Hg2AlGa3Se4 (Cm)

This crystal was modelled from HgGa2Se2 (C2/m) by replacing 25% of the Ga by Al in an ordered pattern.

Structure relaxed by PBEsol in our DFT code. Also run on that structure: G0W0@PBEsol (VASP). Relaxed separately: r2SCAN (our DFT code).

Computing times, on virtual CPUs of a shared AMD EPYC server
Method | k-points | One run
PBEsol (our DFT code) | 6×4×6 | 2 min on 1 CPU
r2SCAN (our DFT code) | 6×4×6 | 93 s on 1 CPU
mTASK (VASP) | 6×4×6 | not given
HSE06 (our DFT code) | 4×2×4 | 2.3 min on 2 CPUs
DD-RSH-CAM (our DFT code) | 4×2×4 | 98 s on 2 CPUs
G0W0@PBEsol (VASP) | 4×2×4 | not given
evGW@r2SCAN (VASP) | 3×2×3 | not given
One run is the wall time to compute the 10-atom cell from scratch, at fixed geometry with those k-points, plus any analysis of its bands, orbitals and charges, which differs between methods. One run of DD-RSH-CAM (our DFT code) leaves out the run for its permittivity.

The G0W0@PBEsol gap is rough, as its basis and k-mesh aren't fully converged. Spin-orbit coupling is left out of the properties listed below, though the crystal holds Hg.

{"space_group": "Cm (No. 8)", "abc_angstrom": [22.019, 3.734, 6.474], "angles": [90, 94.92, 90], "sites": [["Al", "2a", 0.1913, 0, 0.7297], ["Ga", "2a", 0.697, 0, 0.2374], ["Ga", "2a", 0.3042, 0, 0.7634], ["Ga", "2a", 0.8079, 0, 0.2674], ["Se", "2a", 0.36, 0, 0.1124], ["Se", "2a", 0.8601, 0, 0.6163], ["Se", "2a", 0.1405, 0, 0.3814], ["Se", "2a", 0.6413, 0, 0.8874], ["Hg", "2a", 0.9978, 0, 0.9605], ["Hg", "2a", 0.4997, 0, 0.5441]]}

Property | PBEsol | G0W0@PBEsol | r2SCAN
Band gap (eV) | 1.20 | 1.89 | 1.78
Formation energy (eV/atom) | −0.416 | n/a | −0.556
Volume per atom (Å³) | 26.52 | n/a | 27.77
Harmonic-mean hole mass (m_e) | 0.39 | n/a | 0.44

In PBEsol the gap is nearly direct in this ordered cell; the valence edge is mainly Se p. evGW@r2SCAN tends to overestimate gaps. The self-consistent evGW@r2SCAN in the program VASP gives a band gap of 2.19 eV. mTASK in the program VASP disagrees on the band gap, giving 2.53 eV.

At 0 K, PBEsol finds a vibration that is very soft or unstable. Its PBEsol energy of mixing from HgGa2Se2 and HgAl2Se2 in the C2/m structure is −6 meV/atom.